Relaxed structures: TaMo3S4Se4

In a sheet of TaMo3S4Se4, one S atom in 12 (site 2 of 4) was replaced by N, P or Te. All runs used one cell of 36 atoms, in which the atoms and the in-plane lattice relaxed.

A sheet of TaMo3S4Se4, relaxed in r2SCAN:
36
Lattice="9.9106 0 0 0 11.4118 0 0 0 16.4973" pbc="T T F"
Se 1.652 4.717 6.503
Se 4.955 4.717 6.503
Se 8.259 4.717 6.503
S 0 7.599 6.744
S 3.304 7.599 6.744
S 6.607 7.599 6.744
S 0 1.877 6.758
S 3.304 1.877 6.758
S 6.607 1.877 6.758
S 1.652 10.514 6.775
S 4.955 10.514 6.775
S 8.259 10.514 6.775
Mo 0 3.792 8.197
Mo 3.304 3.792 8.197
Mo 6.607 3.792 8.197
Mo 1.652 6.605 8.203
Mo 4.955 6.605 8.203
Mo 8.259 6.605 8.203
Mo 1.652 1 8.289
Mo 4.955 1 8.289
Mo 8.259 1 8.289
Ta 0 9.541 8.258
Ta 3.304 9.541 8.258
Ta 6.607 9.541 8.258
S 1.652 4.729 9.676
S 4.955 4.729 9.676
S 8.259 4.729 9.676
Se 0 1.97 9.947
Se 3.304 1.97 9.947
Se 6.607 1.97 9.947
Se 0 7.525 9.906
Se 3.304 7.525 9.906
Se 6.607 7.525 9.906
Se 1.652 10.502 9.989
Se 4.955 10.502 9.989
Se 8.259 10.502 9.989

A sheet of TaMo3S4Se4, relaxed in PBEsol:
36
Lattice="9.7704 0 0 0 11.25 0 0 0 16.4973" pbc="T T F"
Se 1.628 4.648 6.5
Se 4.885 4.648 6.5
Se 8.142 4.648 6.5
S 0 1.853 6.749
S 3.257 1.853 6.749
S 6.514 1.853 6.749
S 0 7.483 6.734
S 3.257 7.483 6.734
S 6.514 7.483 6.734
S 1.628 10.372 6.763
S 4.885 10.372 6.763
S 8.142 10.372 6.763
Mo 0 3.739 8.203
Mo 3.257 3.739 8.203
Mo 6.514 3.739 8.203
Mo 1.628 6.513 8.203
Mo 4.885 6.513 8.203
Mo 8.142 6.513 8.203
Mo 1.628 0.987 8.286
Mo 4.885 0.987 8.286
Mo 8.142 0.987 8.286
Ta 0 9.403 8.253
Ta 3.257 9.403 8.253
Ta 6.514 9.403 8.253
S 1.628 4.663 9.69
S 4.885 4.663 9.69
S 8.142 4.663 9.69
Se 0 7.417 9.915
Se 3.257 7.417 9.915
Se 6.514 7.417 9.915
Se 0 1.941 9.955
Se 3.257 1.941 9.955
Se 6.514 1.941 9.955
Se 1.628 10.357 9.995
Se 4.885 10.357 9.995
Se 8.142 10.357 9.995

A sheet of TaMo3S4Se4, relaxed in HSE06:
36
Lattice="9.8188 0 0 0 11.3073 0 0 0 16.4973" pbc="T T F"
Se 1.636 4.669 6.511
Se 4.909 4.669 6.511
Se 8.182 4.669 6.511
S 0 7.518 6.748
S 3.273 7.518 6.748
S 6.546 7.518 6.748
S 0 1.863 6.761
S 3.273 1.863 6.761
S 6.546 1.863 6.761
S 1.636 10.428 6.771
S 4.909 10.428 6.771
S 8.182 10.428 6.771
Mo 0 3.756 8.2
Mo 3.273 3.756 8.2
Mo 6.546 3.756 8.2
Mo 1.636 6.536 8.204
Mo 4.909 6.536 8.204
Mo 8.182 6.536 8.204
Mo 1.636 0.997 8.289
Mo 4.909 0.997 8.289
Mo 8.182 0.997 8.289
Ta 0 9.462 8.256
Ta 3.273 9.462 8.256
Ta 6.546 9.462 8.256
S 1.636 4.682 9.678
S 4.909 4.682 9.678
S 8.182 4.682 9.678
Se 0 1.955 9.942
Se 3.273 1.955 9.942
Se 6.546 1.955 9.942
Se 0 7.448 9.898
Se 3.273 7.448 9.898
Se 6.546 7.448 9.898
Se 1.636 10.416 9.99
Se 4.909 10.416 9.99
Se 8.182 10.416 9.99

N substituting for S (site 2 of 4) in a sheet of TaMo3S4Se4, 1 in 12, relaxed in r2SCAN:
36
Lattice="9.8786 0 0 0 11.3488 0 0 0 16.4973" pbc="T T F"
Se 1.646 4.687 6.305
Se 4.942 4.702 6.504
Se 8.229 4.702 6.504
S 0.001 1.864 6.772
S 3.291 1.864 6.772
S 6.586 1.863 6.792
S 0.013 7.563 6.782
S 3.28 7.563 6.782
S 6.586 7.56 6.78
S 1.646 10.425 6.804
S 4.941 10.458 6.812
S 8.23 10.458 6.812
Mo 0.074 3.818 8.152
Mo 3.219 3.818 8.152
Mo 6.586 3.775 8.213
Mo 1.646 6.409 8.227
Mo 4.95 6.565 8.228
Mo 8.221 6.565 8.228
Mo 1.646 0.997 8.306
Mo 4.927 1.004 8.324
Mo 8.245 1.004 8.324
Ta 3.303 9.472 8.31
Ta 6.586 9.514 8.313
Ta 9.868 9.472 8.31
N 1.646 4.707 9.062
S 4.897 4.693 9.678
S 8.275 4.693 9.678
Se 0.019 7.453 9.933
Se 3.274 7.453 9.933
Se 6.586 7.459 9.943
Se 0.04 2.023 9.954
Se 3.253 2.023 9.954
Se 6.586 1.974 9.977
Se 1.646 10.438 10.029
Se 4.936 10.458 10.045
Se 8.235 10.458 10.045

N substituting for S (site 2 of 4) in a sheet of TaMo3S4Se4, 1 in 12, relaxed in PBEsol:
36
Lattice="9.7349 0 0 0 11.1905 0 0 0 16.4973" pbc="T T F"
Se 1.622 4.622 6.322
Se 4.869 4.634 6.502
Se 8.111 4.634 6.502
S 0 1.837 6.764
S 3.244 1.837 6.764
S 6.49 1.835 6.782
S 0.01 7.453 6.766
S 3.235 7.453 6.766
S 6.49 7.456 6.768
S 1.622 10.292 6.784
S 4.865 10.316 6.796
S 8.115 10.316 6.796
Mo 6.49 3.723 8.216
Mo 0.068 3.76 8.167
Mo 3.177 3.76 8.167
Mo 1.622 6.351 8.218
Mo 4.876 6.476 8.226
Mo 8.104 6.476 8.226
Mo 1.622 0.978 8.305
Mo 4.854 0.988 8.322
Mo 8.126 0.988 8.322
Ta 0.003 9.335 8.305
Ta 3.242 9.335 8.305
Ta 6.49 9.385 8.308
N 1.622 4.638 9.067
S 4.832 4.627 9.69
S 8.148 4.627 9.69
Se 0.015 7.347 9.94
Se 3.23 7.347 9.94
Se 6.49 1.943 9.986
Se 0.035 1.984 9.965
Se 3.21 1.984 9.965
Se 6.49 7.362 9.95
Se 1.622 10.296 10.045
Se 4.862 10.315 10.051
Se 8.118 10.315 10.051

N substituting for S (site 2 of 4) in a sheet of TaMo3S4Se4, 1 in 12, relaxed in HSE06:
36
Lattice="9.7866 0 0 0 11.2476 0 0 0 16.4973" pbc="T T F"
Se 1.631 4.643 6.329
Se 4.898 4.653 6.511
Se 8.151 4.653 6.511
S 0.002 1.846 6.767
S 3.26 1.846 6.767
S 6.524 1.845 6.785
S 0.014 7.489 6.791
S 3.248 7.489 6.791
S 6.524 7.471 6.793
S 1.631 10.339 6.794
S 4.892 10.375 6.802
S 8.156 10.375 6.802
Mo 0.064 3.777 8.15
Mo 3.199 3.777 8.15
Mo 6.524 3.73 8.212
Mo 1.631 6.33 8.249
Mo 4.912 6.495 8.233
Mo 8.137 6.495 8.233
Mo 1.631 0.989 8.303
Mo 4.88 1.005 8.32
Mo 8.168 1.005 8.32
Ta 3.267 9.391 8.309
Ta 9.781 9.391 8.309
Ta 6.524 9.458 8.304
N 1.631 4.665 9.071
S 4.853 4.64 9.683
S 8.196 4.64 9.683
Se 0.04 2.007 9.945
Se 3.222 2.007 9.945
Se 0.012 7.395 9.932
Se 3.25 7.395 9.932
Se 6.524 7.382 9.929
Se 6.524 1.957 9.972
Se 1.631 10.356 10.032
Se 4.892 10.384 10.042
Se 8.157 10.384 10.042

P substituting for S (site 2 of 4) in a sheet of TaMo3S4Se4, 1 in 12, relaxed in r2SCAN:
36
Lattice="9.9316 0 0 0 11.4339 0 0 0 16.4973" pbc="T T F"
Se 1.655 4.729 6.498
Se 4.971 4.746 6.488
Se 8.271 4.746 6.488
S 0.006 1.869 6.762
S 3.304 1.869 6.762
S 6.621 1.88 6.754
S 3.319 7.618 6.76
S 6.621 7.613 6.758
S 9.923 7.618 6.76
S 1.655 10.522 6.778
S 4.965 10.531 6.774
S 8.277 10.531 6.774
Mo 3.332 3.803 8.188
Mo 6.621 3.802 8.181
Mo 9.91 3.803 8.188
Mo 1.655 6.598 8.229
Mo 4.98 6.618 8.21
Mo 8.262 6.618 8.21
Mo 1.655 0.994 8.295
Mo 4.965 0.997 8.285
Mo 8.277 0.997 8.285
Ta 3.314 9.555 8.268
Ta 6.621 9.579 8.262
Ta 9.928 9.555 8.268
P 1.655 4.72 9.626
S 4.981 4.736 9.671
S 8.261 4.736 9.671
Se 0 1.969 9.943
Se 3.31 1.969 9.943
Se 6.621 1.978 9.935
Se 6.621 7.538 9.91
Se 3.329 7.558 9.917
Se 9.914 7.558 9.917
Se 1.655 10.513 9.999
Se 4.969 10.529 9.993
Se 8.273 10.529 9.993

P substituting for S (site 2 of 4) in a sheet of TaMo3S4Se4, 1 in 12, relaxed in PBEsol:
36
Lattice="9.7835 0 0 0 11.2648 0 0 0 16.4973" pbc="T T F"
Se 1.631 4.657 6.498
Se 4.898 4.672 6.483
Se 8.147 4.672 6.483
S 0.003 1.845 6.748
S 3.258 1.845 6.748
S 6.522 1.852 6.742
S 3.268 7.494 6.748
S 6.522 7.496 6.745
S 9.777 7.494 6.748
S 1.631 10.379 6.765
S 4.89 10.381 6.761
S 8.154 10.381 6.761
Mo 3.284 3.748 8.192
Mo 6.522 3.744 8.186
Mo 9.76 3.748 8.192
Mo 1.631 6.503 8.225
Mo 4.905 6.52 8.209
Mo 8.139 6.52 8.209
Mo 1.631 0.984 8.291
Mo 4.892 0.983 8.282
Mo 8.152 0.983 8.282
Ta 3.263 9.409 8.262
Ta 6.522 9.434 8.26
Ta 9.782 9.409 8.262
P 1.631 4.648 9.66
S 4.907 4.665 9.686
S 8.138 4.665 9.686
Se 6.522 1.947 9.946
Se 3.278 7.441 9.924
Se 6.522 7.429 9.92
Se 9.767 7.441 9.924
Se -0.001 1.942 9.952
Se 3.262 1.942 9.952
Se 1.631 10.366 10.005
Se 4.893 10.378 10
Se 8.152 10.378 10

P substituting for S (site 2 of 4) in a sheet of TaMo3S4Se4, 1 in 12, relaxed in HSE06:
36
Lattice="9.8309 0 0 0 11.3181 0 0 0 16.4973" pbc="T T F"
Se 1.638 4.659 6.485
Se 4.922 4.692 6.496
Se 8.186 4.692 6.496
S 0.005 1.86 6.759
S 3.272 1.86 6.759
S 6.554 1.861 6.754
S 0.011 7.53 6.767
S 3.266 7.53 6.767
S 6.554 7.517 6.767
S 1.638 10.423 6.778
S 4.921 10.44 6.761
S 8.187 10.44 6.761
Mo 3.291 3.778 8.184
Mo 6.554 3.756 8.186
Mo 9.816 3.778 8.184
Mo 1.638 6.453 8.231
Mo 4.937 6.542 8.21
Mo 8.171 6.542 8.21
Mo 1.638 0.997 8.29
Mo 4.914 0.995 8.283
Mo 8.194 0.995 8.283
Ta 3.3 9.469 8.262
Ta 6.554 9.503 8.26
Ta 9.808 9.469 8.262
P 1.638 4.657 9.706
S 4.925 4.683 9.679
S 8.183 4.683 9.679
Se 0.001 1.966 9.932
Se 3.276 1.966 9.932
Se 6.554 1.959 9.931
Se 6.554 7.444 9.897
Se 3.279 7.475 9.902
Se 9.828 7.475 9.902
Se 1.638 10.42 9.985
Se 4.92 10.439 9.999
Se 8.188 10.439 9.999

Te substituting for S (site 2 of 4) in a sheet of TaMo3S4Se4, 1 in 12, relaxed in r2SCAN:
36
Lattice="9.9479 0 0 0 11.4748 0 0 0 16.4973" pbc="T T F"
Se 4.969 4.742 6.501
Se 8.295 4.742 6.501
Se 1.658 4.754 6.622
S 6.632 1.892 6.73
S 3.321 7.64 6.74
S 6.632 7.628 6.73
S 9.943 7.64 6.74
S 1.658 10.588 6.743
S 4.971 10.568 6.738
S 8.293 10.568 6.738
S 0.001 1.894 6.753
S 3.315 1.894 6.753
Mo 3.365 3.787 8.227
Mo 6.632 3.811 8.179
Mo 9.899 3.787 8.227
Mo 4.98 6.638 8.196
Mo 8.284 6.638 8.196
Mo 1.658 6.713 8.229
Ta 0.009 9.601 8.222
Ta 3.307 9.601 8.222
Ta 6.632 9.595 8.212
Mo 1.658 0.999 8.274
Mo 4.983 0.994 8.254
Mo 8.281 0.994 8.254
S 5.01 4.757 9.677
S 8.253 4.757 9.677
Se 3.342 1.926 9.935
Se 9.921 1.926 9.935
Se 6.632 1.965 9.912
Se 3.351 7.616 9.899
Se 6.632 7.581 9.879
Se 9.913 7.616 9.899
Se 4.98 10.554 9.944
Se 8.284 10.554 9.944
Se 1.658 10.557 9.96
Te 1.658 4.765 10.1

Te substituting for S (site 2 of 4) in a sheet of TaMo3S4Se4, 1 in 12, relaxed in PBEsol:
36
Lattice="9.8056 0 0 0 11.3097 0 0 0 16.4973" pbc="T T F"
Se 4.897 4.671 6.5
Se 8.177 4.671 6.5
Se 1.634 4.68 6.608
S 0.001 1.871 6.745
S 3.267 1.871 6.745
S 6.537 1.87 6.722
S 3.272 7.519 6.731
S 6.537 7.508 6.719
S 9.802 7.519 6.731
S 1.634 10.443 6.734
S 4.902 10.425 6.727
S 8.172 10.425 6.727
Mo 3.313 3.735 8.229
Mo 9.761 3.735 8.229
Mo 6.537 3.757 8.187
Mo 4.908 6.545 8.197
Mo 8.166 6.545 8.197
Mo 1.634 6.61 8.225
Ta 6.537 9.45 8.208
Ta 0.004 9.461 8.217
Ta 3.264 9.461 8.217
Mo 1.634 0.986 8.271
Mo 4.912 0.981 8.251
Mo 8.162 0.981 8.251
S 4.936 4.691 9.691
S 8.139 4.691 9.691
Se 3.293 1.898 9.943
Se 6.537 1.937 9.923
Se 9.781 1.898 9.943
Se 3.301 7.504 9.906
Se 6.537 7.47 9.89
Se 9.773 7.504 9.906
Se 1.634 10.407 9.964
Se 4.91 10.407 9.951
Se 8.165 10.407 9.951
Te 1.634 4.697 10.111

Te substituting for S (site 2 of 4) in a sheet of TaMo3S4Se4, 1 in 12, relaxed in HSE06:
36
Lattice="9.8532 0 0 0 11.3706 0 0 0 16.4973" pbc="T T F"
Se 4.921 4.687 6.506
Se 8.217 4.687 6.506
Se 1.642 4.725 6.624
S 6.569 1.876 6.73
S 6.569 7.544 6.743
S 3.302 7.561 6.74
S 9.835 7.561 6.74
S 1.642 10.512 6.727
S 4.907 10.477 6.738
S 8.231 10.477 6.738
S 0.003 1.882 6.754
S 3.282 1.882 6.754
Mo 3.33 3.753 8.225
Mo 6.569 3.773 8.182
Mo 9.807 3.753 8.225
Mo 4.932 6.554 8.199
Mo 8.206 6.554 8.199
Mo 1.642 6.668 8.232
Ta 0.041 9.509 8.228
Ta 3.244 9.509 8.228
Ta 6.569 9.541 8.203
Mo 1.642 0.998 8.275
Mo 4.934 0.99 8.253
Mo 8.203 0.99 8.253
S 4.961 4.7 9.684
S 8.177 4.7 9.684
Se 3.31 1.914 9.929
Se 6.569 1.946 9.907
Se 9.827 1.914 9.929
Se 3.33 7.537 9.899
Se 6.569 7.505 9.862
Se 9.808 7.537 9.899
Se 4.928 10.468 9.938
Se 8.21 10.468 9.938
Se 1.642 10.474 9.979
Te 1.642 4.729 10.088
